Relaxed structures: ZrPtAl

One point defect at a time was put into ZrPtAl: Zr-on-Pt antisite (next to 6 Al and 3 Zr); Xe interstitial. The perfect cell has 36 atoms. Its lattice was held, and the atoms relaxed.

ZrPtAl (P-62c), relaxed in r2SCAN:
{"group": "P-62c", "cell": {"a": 7.124, "c": 7.258}, "sites": [["Al", "6g", 0, 0.2569, 0], ["Pt", "2b", 0, 0, 0.25], ["Pt", "4f", "1/3", "2/3", 0.0246], ["Zr", "6h", 0.0173, 0.6052, 0.75]]}

ZrPtAl (P-62c), relaxed in PBEsol:
{"group": "P-62c", "cell": {"a": 7.095, "c": 7.187}, "sites": [["Al", "6g", 0, 0.2592, 0], ["Pt", "2b", 0, 0, 0.25], ["Pt", "4f", "1/3", "2/3", 0.0264], ["Zr", "6h", 0.0188, 0.6071, 0.75]]}

A neutral Zr-on-Pt antisite (next to 6 Al and 3 Zr) in ZrPtAl (P-62c), 36-atom cell, relaxed in r2SCAN:
{"group": "P-6", "cell": {"a": 7.124, "c": 14.516}, "sites": [["Al", "6l", 0.0018, 0.7484, 0.3736], ["Al", "6l", 0.0054, 0.7251, 0.1323], ["Pt", "1b", 0, 0, 0.5], ["Pt", "2g", 0, 0, 0.2409], ["Pt", "2h", "1/3", "2/3", 0.1468], ["Pt", "2h", "1/3", "2/3", 0.3612], ["Pt", "2i", "2/3", "1/3", 0.1135], ["Pt", "2i", "2/3", "1/3", 0.391], ["Zr", "1a", 0, 0, 0], ["Zr", "3j", 0.0274, 0.4346, 0], ["Zr", "3k", 0.0204, 0.4133, 0.5], ["Zr", "6l", 0.4106, 0.024, 0.2531]]}

A neutral Zr-on-Pt antisite (next to 6 Al and 3 Zr) in ZrPtAl (P-62c), 36-atom cell, relaxed in PBEsol:
{"group": "P-6", "cell": {"a": 7.095, "c": 14.374}, "sites": [["Al", "6l", 0.0021, 0.7457, 0.3736], ["Al", "6l", 0.0046, 0.7228, 0.1317], ["Pt", "1b", 0, 0, 0.5], ["Pt", "2g", 0, 0, 0.2409], ["Pt", "2h", "1/3", "2/3", 0.1475], ["Pt", "2h", "1/3", "2/3", 0.3601], ["Pt", "2i", "2/3", "1/3", 0.1114], ["Pt", "2i", "2/3", "1/3", 0.3913], ["Zr", "1a", 0, 0, 0], ["Zr", "3j", 0.031, 0.4314, 0], ["Zr", "3k", 0.0218, 0.4135, 0.5], ["Zr", "6l", 0.4098, 0.0254, 0.2525]]}

A neutral Xe interstitial in ZrPtAl (P-62c), 36-atom cell, relaxed in r2SCAN:
37
Lattice="7.1238 0 0 -3.5619 6.1693 0 0 0 14.5159" pbc="T T T"
Al 0.955 1.664 0.018
Al 4.503 4.519 0.011
Pt 3.548 2.058 0.239
Pt 7.098 0.005 1.652
Zr -1.331 2.542 1.724
Zr -0.728 6.027 1.737
Zr 1.966 3.757 1.759
Pt 3.484 2.035 3.305
Al 4.379 4.609 3.436
Al 1.701 6.145 3.443
Al 0.868 1.542 3.513
Pt -0.01 4.129 3.761
Zr 5.495 2.431 4.978
Zr 2.79 0.038 5.206
Zr 2.204 3.644 5.29
Pt 3.456 6.115 5.28
Pt -0.194 4.156 6.975
Al -0.369 1.556 7.162
Al 1.641 5.775 7.202
Al 4.378 4.722 7.258
Xe 2.034 1.652 7.437
Pt 4.477 2.202 7.368
Pt 7.039 0.004 9.196
Zr 2.116 3.793 9.285
Zr -0.549 5.916 9.262
Zr -1.279 2.677 9.513
Pt 3.573 2.052 10.812
Al 0.953 1.542 10.989
Al 5.334 0.008 11.077
Al -2.671 4.674 11.052
Pt 0.04 4.136 11.292
Zr 2.868 0.167 12.776
Zr 5.585 2.413 12.807
Zr 2.267 3.628 12.784
Pt 0.027 0.024 12.87
Pt -0.006 4.119 14.304
Al 1.639 6.16 14.513

A neutral Xe interstitial in ZrPtAl (P-62c), 36-atom cell, relaxed in PBEsol:
37
Lattice="7.0946 0 0 -3.5473 6.1441 0 0 0 14.3743" pbc="T T T"
Al 0.958 1.668 0.02
Al 4.489 4.491 0.016
Pt 3.532 2.051 0.242
Pt 7.063 0.007 1.646
Zr -1.314 2.531 1.71
Zr 1.945 3.755 1.75
Zr -0.735 5.992 1.72
Pt 3.459 2.027 3.244
Al 4.369 4.579 3.405
Al 1.67 6.117 3.421
Al 0.863 1.561 3.489
Pt -0.013 4.114 3.753
Zr 5.435 2.421 4.919
Zr 2.773 0.072 5.165
Pt 3.444 6.089 5.232
Zr 2.203 3.605 5.271
Pt -0.164 4.128 6.876
Al -0.383 1.6 7.058
Al 1.633 5.775 7.113
Al -2.704 4.686 7.183
Pt 4.415 2.186 7.311
Xe 2.005 1.59 7.433
Pt 7.004 0.008 9.088
Zr 2.104 3.786 9.179
Zr -0.51 5.857 9.168
Zr -1.257 2.674 9.416
Pt 3.564 2.041 10.69
Al 0.96 1.55 10.874
Al -2.648 4.648 10.928
Al 5.31 0.009 10.969
Pt 0.05 4.115 11.199
Zr 2.851 0.174 12.647
Pt 0.032 0.022 12.74
Zr 5.561 2.394 12.68
Zr 2.277 3.613 12.657
Pt -0.003 4.105 14.154
Al 1.622 6.139 14.369
